Relaxed structures: NaZnSeH

In NaZnSeH, every Na atom was replaced by Li, Rb or Ag. Each began in the structure of NaZnSeH, and the atoms and the lattice relaxed within its symmetry.

NaZnSeH (R-3m), relaxed in PBEsol (Quantum ESPRESSO):
{"group": "R-3m", "cell": {"a": 3.929, "c": 32.213}, "sites": [["H", "6c", 0, 0, 0.1921], ["Na", "3a", 0, 0, 0], ["Na", "3b", 0, 0, 0.5], ["Se", "6c", 0, 0, 0.3944], ["Zn", "6c", 0, 0, 0.2421]]}

NaZnSeH (R-3m), relaxed in PBEsol+D3(BJ) (VASP):
{"group": "R-3m", "cell": {"a": 3.894, "c": 31.125}, "sites": [["H", "6c", 0, 0, 0.1898], ["Na", "3a", 0, 0, 0], ["Na", "3b", 0, 0, 0.5], ["Se", "6c", 0, 0, 0.3941], ["Zn", "6c", 0, 0, 0.2412]]}

NaZnSeH (R-3m), relaxed in LDA (SIESTA):
{"group": "R-3m", "cell": {"a": 3.895, "c": 30.697}, "sites": [["H", "6c", 0, 0, 0.1883], ["Na", "3a", 0, 0, 0], ["Na", "3b", 0, 0, 0.5], ["Se", "6c", 0, 0, 0.3948], ["Zn", "6c", 0, 0, 0.2397]]}

LiZnSeH (R-3m), relaxed in PBEsol (Quantum ESPRESSO):
{"group": "R-3m", "cell": {"a": 3.847, "c": 29.098}, "sites": [["H", "6c", 0, 0, 0.1857], ["Li", "3a", 0, 0, 0], ["Li", "3b", 0, 0, 0.5], ["Se", "6c", 0, 0, 0.3903], ["Zn", "6c", 0, 0, 0.2407]]}

LiZnSeH (R-3m), relaxed in r2SCAN (VASP):
{"group": "R-3m", "cell": {"a": 3.868, "c": 29.726}, "sites": [["H", "6c", 0, 0, 0.1877], ["Li", "3a", 0, 0, 0], ["Li", "3b", 0, 0, 0.5], ["Se", "6c", 0, 0, 0.3904], ["Zn", "6c", 0, 0, 0.2414]]}

LiZnSeH (R-3m), relaxed in PBEsol+D3(BJ) (VASP):
{"group": "R-3m", "cell": {"a": 3.825, "c": 27.777}, "sites": [["H", "6c", 0, 0, 0.1819], ["Li", "3a", 0, 0, 0], ["Li", "3b", 0, 0, 0.5], ["Se", "6c", 0, 0, 0.3905], ["Zn", "6c", 0, 0, 0.2389]]}

LiZnSeH (R-3m), relaxed in LDA (SIESTA) (doubtful: it relaxed to a cell whose proportions differ from the given one's by over 8%):
{"group": "R-3m", "cell": {"a": 3.838, "c": 27.451}, "sites": [["H", "6c", 0, 0, 0.1803], ["Li", "3a", 0, 0, 0], ["Li", "3b", 0, 0, 0.5], ["Se", "6c", 0, 0, 0.3915], ["Zn", "6c", 0, 0, 0.2373]]}

RbZnSeH (R-3m), relaxed in PBEsol (Quantum ESPRESSO):
{"group": "R-3m", "cell": {"a": 4.092, "c": 37.079}, "sites": [["H", "6c", 0, 0, 0.2015], ["Rb", "3a", 0, 0, 0], ["Rb", "3b", 0, 0, 0.5], ["Se", "6c", 0, 0, 0.3985], ["Zn", "6c", 0, 0, 0.2449]]}

RbZnSeH (R-3m), relaxed in r2SCAN (VASP):
{"group": "R-3m", "cell": {"a": 4.131, "c": 37.66}, "sites": [["H", "6c", 0, 0, 0.202], ["Rb", "3a", 0, 0, 0], ["Rb", "3b", 0, 0, 0.5], ["Se", "6c", 0, 0, 0.3989], ["Zn", "6c", 0, 0, 0.2447]]}

RbZnSeH (R-3m), relaxed in PBEsol+D3(BJ) (VASP):
{"group": "R-3m", "cell": {"a": 4.044, "c": 36.465}, "sites": [["H", "6c", 0, 0, 0.2008], ["Rb", "3a", 0, 0, 0], ["Rb", "3b", 0, 0, 0.5], ["Se", "6c", 0, 0, 0.3982], ["Zn", "6c", 0, 0, 0.2447]]}

RbZnSeH (R-3m), relaxed in LDA (SIESTA):
{"group": "R-3m", "cell": {"a": 4.062, "c": 35.584}, "sites": [["H", "6c", 0, 0, 0.2], ["Rb", "3a", 0, 0, 0], ["Rb", "3b", 0, 0, 0.5], ["Se", "6c", 0, 0, 0.3985], ["Zn", "6c", 0, 0, 0.2444]]}

AgZnSeH (R-3m), unstable to distortion according to a learned potential, relaxed in PBEsol (Quantum ESPRESSO):
{"group": "R-3m", "cell": {"a": 3.79, "c": 30.817}, "sites": [["Ag", "3a", 0, 0, 0], ["Ag", "3b", 0, 0, 0.5], ["H", "6c", 0, 0, 0.1847], ["Se", "6c", 0, 0, 0.3921], ["Zn", "6c", 0, 0, 0.2378]]}

AgZnSeH (R-3m), unstable to distortion according to a learned potential, relaxed in r2SCAN (VASP):
{"group": "R-3m", "cell": {"a": 3.838, "c": 31.688}, "sites": [["Ag", "3a", 0, 0, 0], ["Ag", "3b", 0, 0, 0.5], ["H", "6c", 0, 0, 0.188], ["Se", "6c", 0, 0, 0.3928], ["Zn", "6c", 0, 0, 0.2394]]}

AgZnSeH (R-3m), unstable to distortion according to a learned potential, relaxed in PBEsol+D3(BJ) (VASP):
{"group": "R-3m", "cell": {"a": 3.755, "c": 30.063}, "sites": [["Ag", "3a", 0, 0, 0], ["Ag", "3b", 0, 0, 0.5], ["H", "6c", 0, 0, 0.1827], ["Se", "6c", 0, 0, 0.3921], ["Zn", "6c", 0, 0, 0.2367]]}

AgZnSeH (R-3m), unstable to distortion according to a learned potential, relaxed in LDA (SIESTA):
{"group": "R-3m", "cell": {"a": 3.726, "c": 30.188}, "sites": [["Ag", "3a", 0, 0, 0], ["Ag", "3b", 0, 0, 0.5], ["H", "6c", 0, 0, 0.1817], ["Se", "6c", 0, 0, 0.3931], ["Zn", "6c", 0, 0, 0.2347]]}

AgZnSeH (R-3m), held on the lattice of NaZnSeH, relaxed in HSE06 (VASP):
{"group": "R-3m", "cell": {"a": 3.976, "c": 32.754}, "sites": [["Ag", "3a", 0, 0, 0], ["Ag", "3b", 0, 0, 0.5], ["H", "6c", 0, 0, 0.1913], ["Se", "6c", 0, 0, 0.3926], ["Zn", "6c", 0, 0, 0.2423]]}

AgZnSeH (R-3m), held on the lattice of NaZnSeH, relaxed in PBEsol (Quantum ESPRESSO):
{"group": "R-3m", "cell": {"a": 3.929, "c": 32.212}, "sites": [["Ag", "3a", 0, 0, 0], ["Ag", "3b", 0, 0, 0.5], ["H", "6c", 0, 0, 0.1889], ["Se", "6c", 0, 0, 0.3921], ["Zn", "6c", 0, 0, 0.2407]]}

AgZnSeH (R-3m), held on the lattice of NaZnSeH, relaxed in r2SCAN (VASP):
{"group": "R-3m", "cell": {"a": 3.957, "c": 32.267}, "sites": [["Ag", "3a", 0, 0, 0], ["Ag", "3b", 0, 0, 0.5], ["H", "6c", 0, 0, 0.1901], ["Se", "6c", 0, 0, 0.393], ["Zn", "6c", 0, 0, 0.2411]]}

AgZnSeH (R-3m), held on the lattice of NaZnSeH, relaxed in PBEsol+D3(BJ) (VASP):
{"group": "R-3m", "cell": {"a": 3.894, "c": 31.129}, "sites": [["Ag", "3a", 0, 0, 0], ["Ag", "3b", 0, 0, 0.5], ["H", "6c", 0, 0, 0.1862], ["Se", "6c", 0, 0, 0.3922], ["Zn", "6c", 0, 0, 0.2391]]}

AgZnSeH (R-3m), held on the lattice of NaZnSeH, relaxed in LDA (SIESTA):
{"group": "R-3m", "cell": {"a": 3.894, "c": 30.702}, "sites": [["Ag", "3a", 0, 0, 0], ["Ag", "3b", 0, 0, 0.5], ["H", "6c", 0, 0, 0.1837], ["Se", "6c", 0, 0, 0.3938], ["Zn", "6c", 0, 0, 0.2365]]}
